Relaxed structures: Fe2Co2Al7

Films of Fe2Co2Al7 with (010) faces were cut to different thicknesses. Each has the bulk's composition, and bare surfaces. Indices refer to the conventional cell of the ordered crystal (C2/m). The in-plane lattice was held at the bulk's, and all atoms relaxed.

Fe2Co2Al7 (C2/m), spin-polarized, relaxed in PBEsol:
{"group": "C2/m", "cell": {"a": 6.104, "b": 7.387, "c": 6.438, "beta": 102.24}, "sites": [["Al", "2c", 0, 0, 0.5], ["Al", "4i", 0.1823, 0, 0.9284], ["Al", "8j", 0.2103, 0.3008, 0.6966], ["Co", "4g", 0, 0.2955, 0], ["Fe", "4i", 0.123, 0.5, 0.371]]}

The (010) surface of Fe2Co2Al7 (C2/m), 3.7 Å film, spin-polarized, relaxed in PBEsol:
11
Lattice="6.4383 0 0 -1.2945 5.9655 0 0 0 16.0218" pbc="T T F"
Al 4.297 1.204 6.629
Al 0.847 4.761 6.629
Co 0 0 6.896
Fe 2.248 0.723 8.011
Al 0.211 2.081 8.011
Al 2.572 2.983 8.011
Al 4.933 3.884 8.011
Fe 2.895 5.242 8.011
Co 0 0 9.126
Al 4.297 1.204 9.393
Al 0.847 4.761 9.393

The (010) surface of Fe2Co2Al7 (C2/m), 3.7 Å film, spin-polarized, relaxed in r2SCAN (doubtful):
11
Lattice="6.4491 -0.0074 0 -1.3035 5.9625 0 0 0 16.0218" pbc="T T F"
Al 4.324 1.321 6.622
Al 0.822 4.634 6.622
Co 0 0 6.812
Fe 2.218 0.661 8.011
Al 0.2 2.077 8.011
Al 2.573 2.978 8.011
Al 4.946 3.878 8.011
Fe 2.928 5.294 8.011
Co 0 0 9.209
Al 4.324 1.321 9.4
Al 0.822 4.634 9.4

The (010) surface of Fe2Co2Al7 (C2/m), 7.4 Å film, spin-polarized, relaxed in PBEsol:
22
Lattice="6.4383 0 0 -1.2945 5.9655 0 0 0 19.7155" pbc="T T F"
Al 4.316 1.155 6.668
Al 0.828 4.811 6.668
Co 0 0 6.925
Al 2.572 2.983 7.548
Fe 2.224 0.747 8.019
Al 0.147 1.992 8.044
Al 4.997 3.973 8.044
Fe 2.92 5.219 8.019
Co 0 0 9.548
Al 4.173 1.239 9.491
Al 0.97 4.727 9.491
Al 1.618 1.744 10.224
Co -0.647 2.983 10.167
Al 3.526 4.221 10.224
Al 5.644 0.991 11.671
Fe 3.567 2.236 11.697
Fe 1.576 3.729 11.697
Al -0.5 4.975 11.671
Al 3.219 0 12.167
Co -0.647 2.983 12.791
Al 1.475 1.828 13.047
Al 3.669 4.137 13.047

The (010) surface of Fe2Co2Al7 (C2/m), 7.4 Å film, spin-polarized, relaxed in r2SCAN (doubtful):
22
Lattice="6.4491 -0.0074 0 -1.3035 5.9625 0 0 0 19.7155" pbc="T T F"
Al 4.325 1.269 6.635
Al 0.82 4.686 6.635
Co 0 0 6.839
Al 2.573 2.978 7.54
Fe 2.207 0.679 7.974
Al 0.151 2.001 8.018
Al 4.995 3.954 8.018
Fe 2.938 5.276 7.974
Al 4.18 1.261 9.485
Al 0.966 4.694 9.485
Co 0 0 9.551
Al 1.617 1.712 10.23
Co -0.652 2.981 10.164
Al 3.528 4.243 10.23
Al 5.647 0.973 11.698
Fe 3.59 2.295 11.741
Fe 1.556 3.66 11.741
Al -0.501 4.982 11.698
Al 3.225 -0.004 12.176
Co -0.652 2.981 12.876
Al 1.472 1.705 13.081
Al 3.673 4.25 13.081

The (010) surface of Fe2Co2Al7 (C2/m), 11.1 Å film, spin-polarized, relaxed in PBEsol:
33
Lattice="6.4383 0 0 -1.2945 5.9655 0 0 0 23.4092" pbc="T T F"
Al 4.321 1.15 6.649
Al 0.823 4.815 6.649
Co 0 0 6.916
Al 2.572 2.983 7.533
Fe 2.237 0.741 8.025
Al 0.151 1.991 8.03
Al 4.993 3.974 8.03
Fe 2.906 5.225 8.025
Co 0 0 9.543
Al 4.221 1.287 9.466
Al 0.923 4.678 9.466
Al 1.623 1.778 10.208
Co -0.647 2.983 10.181
Al 3.521 4.187 10.208
Al 3.219 0 11.705
Al 5.766 1.096 11.705
Fe 3.581 2.25 11.705
Fe 1.562 3.716 11.705
Al -0.623 4.87 11.705
Al 1.623 1.778 13.201
Co -0.647 2.983 13.228
Al 3.521 4.187 13.201
Co 0 0 13.866
Al 4.221 1.287 13.943
Al 0.923 4.678 13.943
Fe 2.237 0.741 15.384
Al 0.151 1.991 15.379
Al 4.993 3.974 15.379
Fe 2.906 5.225 15.384
Al 2.572 2.983 15.877
Co 0 0 16.493
Al 4.321 1.15 16.76
Al 0.823 4.815 16.76
